Crystal record: InPtSi (Pnma)

This crystal was built from MgPtSi (Pnma) by replacing Mg by In.

r2SCAN: meta-GGA DFT (VASP), gave the structure
MACE-MPA-0: machine-learned potential, relaxed for itself
TM: meta-GGA DFT (VASP), relaxed for itself

Computing times, on virtual CPUs of a shared Intel Xeon server
Method | k-points | One run
r2SCAN (VASP) | 5×7×4 | not given
r2SCAN (GPAW) | 5×7×4 | 11 min on 8 CPUs
MS2 (VASP) | 5×7×4 | not given
TM (VASP) | 5×7×4 | not given
MACE-MPA-0 | n/a | under 1 s on 1 CPU
One run is the wall time to compute the 12-atom cell from scratch, at fixed geometry with those k-points, plus any analysis of its bands, orbitals and charges, which differs between methods.

The cell's proportions changed by 26% as it relaxed. TM is Tao and Mo's meta-GGA, which comes from an expansion of the density matrix. The density of states is a broadened average over interpolated bands, and can be 20% or more from the value at the Fermi level itself.

The crystal is orthorhombic (Pnma). Its primitive cell in POSCAR format:
InPtSi
1.0
7.2155 0 0
0 4.5804 0
0 0 6.48
In Si Pt
4 4 4
Direct
0.4631 0.25 0.6637
0.5369 0.75 0.3363
0.0369 0.75 0.1637
0.9631 0.25 0.8363
0.7776 0.25 0.3988
0.2224 0.75 0.6012
0.7224 0.75 0.8988
0.2776 0.25 0.1012
0.6205 0.25 0.0552
0.3795 0.75 0.9448
0.8795 0.75 0.5552
0.1205 0.25 0.4448

Method | Formation energy (eV/atom) | Volume per atom (Å³) | Bulk modulus (GPa) | Density of states within 0.4 eV of E_F (states/eV per atom)
r2SCAN | −0.325 | 17.85 | n/a | 0.29
MACE-MPA-0 | −0.300 | 18.06 | 108 | n/a
TM | −0.348 | 17.44 | n/a | 0.31

It has no band gap in r2SCAN.

At 0 K, MACE-MPA-0 finds no imaginary vibration in a supercell of 48 atoms.